Relaxed structures: Ca3Cu2Zn2Sb4

In Ca3Cu2Zn2Sb4, one Zn atom in 6 was replaced by Li, Ga or Cd. All runs used one cell of 33 atoms, in which the atoms and the lattice relaxed.

Ca3Cu2Zn2Sb4 (P-3m1), relaxed in r2SCAN:
{"group": "P-3m1", "cell": {"a": 4.441, "c": 15.653}, "sites": [["Ca", "1a", 0, 0, 0], ["Ca", "2c", 0, 0, 0.2628], ["Cu", "2d", "1/3", "2/3", 0.8655], ["Sb", "2d", "1/3", "2/3", 0.1311], ["Sb", "2d", "1/3", "2/3", 0.6144], ["Zn", "2d", "1/3", "2/3", 0.4365]]}

Ca3Cu2Zn2Sb4 (P-3m1), relaxed in PBEsol:
{"group": "P-3m1", "cell": {"a": 4.411, "c": 15.343}, "sites": [["Ca", "1a", 0, 0, 0], ["Ca", "2c", 0, 0, 0.2624], ["Cu", "2d", "1/3", "2/3", 0.136], ["Sb", "2d", "1/3", "2/3", 0.3841], ["Sb", "2d", "1/3", "2/3", 0.8695], ["Zn", "2d", "1/3", "2/3", 0.564]]}

Ca3Cu2Zn2Sb4 (P-3m1), relaxed in HSE06:
{"group": "P-3m1", "cell": {"a": 4.469, "c": 15.661}, "sites": [["Ca", "1a", 0, 0, 0], ["Ca", "2c", 0, 0, 0.2617], ["Cu", "2d", "1/3", "2/3", 0.8661], ["Sb", "2d", "1/3", "2/3", 0.1306], ["Sb", "2d", "1/3", "2/3", 0.6153], ["Zn", "2d", "1/3", "2/3", 0.4364]]}

Li substituting for Zn in Ca3Cu2Zn2Sb4 (P-3m1), 1 in 6, relaxed in r2SCAN:
{"group": "P31m", "cell": {"a": 7.679, "c": 15.678}, "sites": [["Ca", "3c", 0, 0.6612, 0.7342], ["Ca", "3c", 0, 0.6673, 0.0005], ["Ca", "3c", 0, 0.6682, 0.2678], ["Cu", "1a", 0, 0, 0.8593], ["Cu", "2b", "1/3", "2/3", 0.8643], ["Cu", "3c", 0, 0.3335, 0.1364], ["Li", "1a", 0, 0, 0.4465], ["Sb", "1a", 0, 0, 0.1315], ["Sb", "1a", 0, 0, 0.6223], ["Sb", "2b", "1/3", "2/3", 0.1324], ["Sb", "2b", "1/3", "2/3", 0.6113], ["Sb", "3c", 0, 0.3334, 0.8694], ["Sb", "3c", 0, 0.3336, 0.3859], ["Zn", "2b", "1/3", "2/3", 0.4307], ["Zn", "3c", 0, 0.3264, 0.56]]}

Li substituting for Zn in Ca3Cu2Zn2Sb4 (P-3m1), 1 in 6, relaxed in PBEsol:
{"group": "P31m", "cell": {"a": 7.646, "c": 15.22}, "sites": [["Ca", "3c", 0, 0.6487, 0.2639], ["Ca", "3c", 0, 0.6664, 0.733], ["Ca", "3c", 0, 0.6684, 0.9999], ["Cu", "1a", 0, 0, 0.1729], ["Cu", "2b", "1/3", "2/3", 0.1375], ["Cu", "3c", 0, 0.3332, 0.8625], ["Li", "1a", 0, 0, 0.5486], ["Sb", "1a", 0, 0, 0.3651], ["Sb", "1a", 0, 0, 0.8681], ["Sb", "2b", "1/3", "2/3", 0.3891], ["Sb", "2b", "1/3", "2/3", 0.8674], ["Sb", "3c", 0, 0.3289, 0.1292], ["Sb", "3c", 0, 0.3295, 0.6134], ["Zn", "2b", "1/3", "2/3", 0.5729], ["Zn", "3c", 0, 0.3228, 0.4353]]}

Li substituting for Zn in Ca3Cu2Zn2Sb4 (P-3m1), 1 in 6, relaxed in HSE06:
{"group": "P31m", "cell": {"a": 7.731, "c": 15.66}, "sites": [["Ca", "3c", 0, 0.3317, 0.2672], ["Ca", "3c", 0, 0.3327, 0.0006], ["Ca", "3c", 0, 0.3377, 0.7349], ["Cu", "1a", 0, 0, 0.8605], ["Cu", "2b", "1/3", "2/3", 0.8652], ["Cu", "3c", 0, 0.6665, 0.1367], ["Li", "1a", 0, 0, 0.4446], ["Sb", "1a", 0, 0, 0.1312], ["Sb", "1a", 0, 0, 0.6216], ["Sb", "2b", "1/3", "2/3", 0.1321], ["Sb", "2b", "1/3", "2/3", 0.6123], ["Sb", "3c", 0, 0.6663, 0.3848], ["Sb", "3c", 0, 0.6666, 0.8696], ["Zn", "2b", "1/3", "2/3", 0.4312], ["Zn", "3c", 0, 0.6734, 0.5598]]}

Ga substituting for Zn in Ca3Cu2Zn2Sb4 (P-3m1), 1 in 6, relaxed in r2SCAN:
{"group": "P31m", "cell": {"a": 7.721, "c": 15.611}, "sites": [["Ca", "3c", 0, 0.6667, 0.001], ["Ca", "3c", 0, 0.6676, 0.739], ["Ca", "3c", 0, 0.6691, 0.2626], ["Cu", "1a", 0, 0, 0.1372], ["Cu", "2b", "1/3", "2/3", 0.1364], ["Cu", "3c", 0, 0.3336, 0.8673], ["Ga", "1a", 0, 0, 0.565], ["Sb", "1a", 0, 0, 0.3894], ["Sb", "1a", 0, 0, 0.8683], ["Sb", "2b", "1/3", "2/3", 0.3828], ["Sb", "2b", "1/3", "2/3", 0.8693], ["Sb", "3c", 0, 0.3333, 0.1314], ["Sb", "3c", 0, 0.3408, 0.6135], ["Zn", "2b", "1/3", "2/3", 0.5594], ["Zn", "3c", 0, 0.3398, 0.4334]]}

Ga substituting for Zn in Ca3Cu2Zn2Sb4 (P-3m1), 1 in 6, relaxed in PBEsol:
{"group": "P31m", "cell": {"a": 7.671, "c": 15.279}, "sites": [["Ca", "3c", 0, 0.3297, 0.7378], ["Ca", "3c", 0, 0.3317, 0.2609], ["Ca", "3c", 0, 0.3336, 0.9991], ["Cu", "1a", 0, 0, 0.8617], ["Cu", "2b", "1/3", "2/3", 0.8607], ["Cu", "3c", 0, 0.6663, 0.1331], ["Ga", "1a", 0, 0, 0.4329], ["Sb", "1a", 0, 0, 0.1314], ["Sb", "1a", 0, 0, 0.6112], ["Sb", "2b", "1/3", "2/3", 0.1303], ["Sb", "2b", "1/3", "2/3", 0.6199], ["Sb", "3c", 0, 0.6578, 0.3854], ["Sb", "3c", 0, 0.6667, 0.8694], ["Zn", "2b", "1/3", "2/3", 0.4411], ["Zn", "3c", 0, 0.6597, 0.5673]]}

Ga substituting for Zn in Ca3Cu2Zn2Sb4 (P-3m1), 1 in 6, relaxed in HSE06:
{"group": "P31m", "cell": {"a": 7.774, "c": 15.588}, "sites": [["Ca", "3c", 0, 0.6666, 0.0009], ["Ca", "3c", 0, 0.6675, 0.7393], ["Ca", "3c", 0, 0.6691, 0.2622], ["Cu", "1a", 0, 0, 0.1361], ["Cu", "2b", "1/3", "2/3", 0.136], ["Cu", "3c", 0, 0.3336, 0.868], ["Ga", "1a", 0, 0, 0.5654], ["Sb", "1a", 0, 0, 0.3887], ["Sb", "1a", 0, 0, 0.8684], ["Sb", "2b", "1/3", "2/3", 0.3819], ["Sb", "2b", "1/3", "2/3", 0.8695], ["Sb", "3c", 0, 0.3333, 0.1311], ["Sb", "3c", 0, 0.3404, 0.6141], ["Zn", "2b", "1/3", "2/3", 0.5598], ["Zn", "3c", 0, 0.3398, 0.4334]]}

Cd substituting for Zn in Ca3Cu2Zn2Sb4 (P-3m1), 1 in 6, relaxed in r2SCAN:
{"group": "P31m", "cell": {"a": 7.718, "c": 15.701}, "sites": [["Ca", "3c", 0, 0.6634, 0.2614], ["Ca", "3c", 0, 0.6663, 0.0001], ["Ca", "3c", 0, 0.6714, 0.7388], ["Cd", "1a", 0, 0, 0.5634], ["Cu", "1a", 0, 0, 0.1348], ["Cu", "2b", "1/3", "2/3", 0.1334], ["Cu", "3c", 0, 0.3338, 0.8663], ["Sb", "1a", 0, 0, 0.379], ["Sb", "1a", 0, 0, 0.8701], ["Sb", "2b", "1/3", "2/3", 0.3856], ["Sb", "2b", "1/3", "2/3", 0.8695], ["Sb", "3c", 0, 0.3331, 0.1306], ["Sb", "3c", 0, 0.3472, 0.6167], ["Zn", "2b", "1/3", "2/3", 0.5623], ["Zn", "3c", 0, 0.3324, 0.4365]]}

Cd substituting for Zn in Ca3Cu2Zn2Sb4 (P-3m1), 1 in 6, relaxed in PBEsol:
{"group": "P31m", "cell": {"a": 7.666, "c": 15.377}, "sites": [["Ca", "3c", 0, 0.3279, 0.2609], ["Ca", "3c", 0, 0.3336, 0.9999], ["Ca", "3c", 0, 0.3375, 0.7388], ["Cd", "1a", 0, 0, 0.4364], ["Cu", "1a", 0, 0, 0.8627], ["Cu", "2b", "1/3", "2/3", 0.8656], ["Cu", "3c", 0, 0.6662, 0.1353], ["Sb", "1a", 0, 0, 0.129], ["Sb", "1a", 0, 0, 0.6232], ["Sb", "2b", "1/3", "2/3", 0.13], ["Sb", "2b", "1/3", "2/3", 0.6157], ["Sb", "3c", 0, 0.653, 0.3817], ["Sb", "3c", 0, 0.667, 0.87], ["Zn", "2b", "1/3", "2/3", 0.4373], ["Zn", "3c", 0, 0.6683, 0.5639]]}

Cd substituting for Zn in Ca3Cu2Zn2Sb4 (P-3m1), 1 in 6, relaxed in HSE06:
{"group": "P31m", "cell": {"a": 7.765, "c": 15.701}, "sites": [["Ca", "3c", 0, 0.329, 0.2604], ["Ca", "3c", 0, 0.3336, 0], ["Ca", "3c", 0, 0.3362, 0.7395], ["Cd", "1a", 0, 0, 0.4363], ["Cu", "1a", 0, 0, 0.8659], ["Cu", "2b", "1/3", "2/3", 0.8675], ["Cu", "3c", 0, 0.6662, 0.133], ["Sb", "1a", 0, 0, 0.1297], ["Sb", "1a", 0, 0, 0.6213], ["Sb", "2b", "1/3", "2/3", 0.1301], ["Sb", "2b", "1/3", "2/3", 0.6154], ["Sb", "3c", 0, 0.6537, 0.3824], ["Sb", "3c", 0, 0.6669, 0.8697], ["Zn", "2b", "1/3", "2/3", 0.4374], ["Zn", "3c", 0, 0.6672, 0.5636]]}
